Computed properties of Sc5BN6 (P3m1)

Sc5BN6 was modelled from Al5BN6 (P3m1; itself made from AlN by substitution) by replacing Al by Sc.

r2SCAN: meta-GGA DFT (VASP), gave the structure
HSE06: hybrid DFT (VASP), at the r2SCAN geometry
PBEsol: plane-wave DFT (Quantum ESPRESSO), relaxed for itself

Computing times, on virtual CPUs of a shared server
Method | k-points | One run
r2SCAN (VASP) | 9×9×2 | not given
r2SCAN (GPAW) | 9×9×2 | not given
PBEsol (Quantum ESPRESSO) | 9×9×2 | 2 min on 4 CPUs
rSCAN (Quantum ESPRESSO) | 9×9×2 | 4.8 min on 6 CPUs
HSE06 (VASP) | 5×5×1 | not given
One run is the wall time to compute the 12-atom cell from scratch, at fixed geometry with those k-points, plus any analysis of its bands, orbitals and charges, which differs between methods.

A machine-learned potential finds that this structure, once disturbed, distorts and gains at least 240 meV per atom. The HSE06 k-mesh misses a band edge, which was reached by a step of 0.13 eV along the r2SCAN bands.

data_Sc5BN6
_symmetry_space_group_name_H-M 'P3m1'
_symmetry_Int_Tables_number 156
_cell_length_a 3.474
_cell_length_b 3.474
_cell_length_c 15.203
_cell_angle_alpha 90
_cell_angle_beta 90
_cell_angle_gamma 120
loop_
_atom_site_label
_atom_site_fract_x
_atom_site_fract_y
_atom_site_fract_z
B1 0.3333 0.6667 0.6858
N1 0.6667 0.3333 0.2978
N2 0.3333 0.6667 0.1218
N3 0.6667 0.3333 0.6552
N4 0.3333 0.6667 0.4741
N5 0.6667 0.3333 0.9459
N6 0.3333 0.6667 0.7788
Sc1 0.6667 0.3333 0.1597
Sc2 0.3333 0.6667 0.3359
Sc3 0.6667 0.3333 0.5148
Sc4 0.6667 0.3333 0.8063
Sc5 0.3333 0.6667 0.9839

Method | Band gap (eV) | Formation energy (eV/atom) | Volume per atom (Å³) | Harmonic-mean electron mass (m_e)
r2SCAN | 1.72 | −1.543 | 13.24 | 0.353
HSE06 | 2.49 | n/a | n/a | n/a
PBEsol | 1.61 | −1.445 | 12.86 | 0.412

In r2SCAN the gap is indirect; the valence edge is mainly N p; the conduction edge is mainly B s, B p and N s.

At 0 K, the machine-learned potential SevenNet-0 finds it unstable, with imaginary vibration at the zone centre (down to 397i cm⁻¹).